Relaxed structures: PbAs2S4

Hydrostatic pressure was applied to PbAs2S4. The atoms and the lattice relaxed at each pressure.

PbAs2S4 (Pnma), relaxed in PBE (VASP):
{"group": "Pnma", "cell": {"a": 9.492, "b": 3.757, "c": 18.574}, "sites": [["As", "4c", 0.0006, 0.75, 0.3826], ["As", "4c", 0.1621, 0.75, 0.9934], ["Pb", "4c", 0.16, 0.25, 0.1858], ["S", "4c", 0.0076, 0.25, 0.9183], ["S", "4c", 0.1246, 0.25, 0.722], ["S", "4c", 0.1521, 0.25, 0.3533], ["S", "4c", 0.1939, 0.75, 0.5452]]}

PbAs2S4 (Pnma), at 1.5 GPa, relaxed in PBE (VASP):
{"group": "Pnma", "cell": {"a": 9.129, "b": 3.735, "c": 18.223}, "sites": [["As", "4c", 0.007, 0.75, 0.3852], ["As", "4c", 0.1649, 0.75, 0.9911], ["Pb", "4c", 0.156, 0.25, 0.189], ["S", "4c", 0.0128, 0.25, 0.917], ["S", "4c", 0.1161, 0.25, 0.724], ["S", "4c", 0.1663, 0.25, 0.3544], ["S", "4c", 0.1856, 0.75, 0.5451]]}

PbAs2S4 (Pnma), at 3 GPa, relaxed in PBE (VASP):
{"group": "Pnma", "cell": {"a": 8.936, "b": 3.713, "c": 18.006}, "sites": [["As", "4c", 0.0093, 0.75, 0.3865], ["As", "4c", 0.1664, 0.75, 0.9896], ["Pb", "4c", 0.1517, 0.25, 0.1907], ["S", "4c", 0.0156, 0.25, 0.9161], ["S", "4c", 0.1126, 0.25, 0.7252], ["S", "4c", 0.173, 0.25, 0.3548], ["S", "4c", 0.1814, 0.75, 0.545]]}

PbAs2S4 (Pnma), at 6 GPa, relaxed in PBE (VASP):
{"group": "Pnma", "cell": {"a": 8.684, "b": 3.676, "c": 17.733}, "sites": [["As", "4c", 0.0118, 0.75, 0.3875], ["As", "4c", 0.169, 0.75, 0.9881], ["Pb", "4c", 0.1436, 0.25, 0.1921], ["S", "4c", 0.0186, 0.25, 0.9151], ["S", "4c", 0.1099, 0.25, 0.727], ["S", "4c", 0.1763, 0.75, 0.5452], ["S", "4c", 0.181, 0.25, 0.3543]]}
